Relaxed structures: K

Films of K with (111) faces were cut to different thicknesses. Each has the bulk's composition, and bare surfaces. The in-plane lattice was held at the bulk's, and all atoms relaxed.

The (111) surface of K (Im-3m), 12.2 Å film, relaxed in PBE (GPAW):
8
Lattice="7.4125 0 0 -3.7063 6.4194 0 0 0 23.6754" pbc="T T F"
K 0 4.28 6.633
K 3.706 2.14 8.109
K 0 0 9.432
K 0 4.28 11.075
K 3.706 2.14 12.6
K 0 0 14.243
K 0 4.28 15.567
K 3.706 2.14 17.042

The (111) surface of K (Im-3m), 16.8 Å film, relaxed in PBE (GPAW):
11
Lattice="7.4125 0 0 -3.7063 6.4194 0 0 0 28.2506" pbc="T T F"
K 0 4.28 6.672
K 3.706 2.14 8.164
K 0 0 9.445
K 0 4.28 11.146
K 3.706 2.14 12.65
K 0 0 14.125
K 0 4.28 15.6
K 3.706 2.14 17.104
K 0 0 18.806
K 0 4.28 20.087
K 3.706 2.14 21.579

The (111) surface of K (Im-3m), 21.4 Å film, relaxed in PBE (GPAW):
14
Lattice="7.4125 0 0 -3.7063 6.4194 0 0 0 32.8257" pbc="T T F"
K 0 4.28 6.729
K 3.706 2.14 8.215
K 0 0 9.474
K 0 4.28 11.18
K 3.706 2.14 12.673
K 0 0 14.123
K 0 4.28 15.676
K 3.706 2.14 17.15
K 0 0 18.702
K 0 4.28 20.153
K 3.706 2.14 21.646
K 0 0 23.352
K 0 4.28 24.611
K 3.706 2.14 26.097
